Relaxed structures: Ni2Ge

In Ni2Ge at 6 GPa, every Ni atom was replaced by Pd or Pt. Each began in the structure of Ni2Ge, and the atoms and the lattice relaxed at 6 GPa within its symmetry.

Pd2Ge (P63/mmc), at 6 GPa, relaxed in PBEsol (VASP):
{"group": "P6_3/mmc", "cell": {"a": 4.231, "c": 5.483}, "sites": [["Ge", "2c", "1/3", "2/3", 0.25], ["Pd", "2a", 0, 0, 0], ["Pd", "2d", "1/3", "2/3", 0.75]]}

Pt2Ge (P63/mmc), at 6 GPa, relaxed in PBEsol (VASP):
{"group": "P6_3/mmc", "cell": {"a": 4.253, "c": 5.649}, "sites": [["Ge", "2c", "1/3", "2/3", 0.25], ["Pt", "2a", 0, 0, 0], ["Pt", "2d", "1/3", "2/3", 0.75]]}
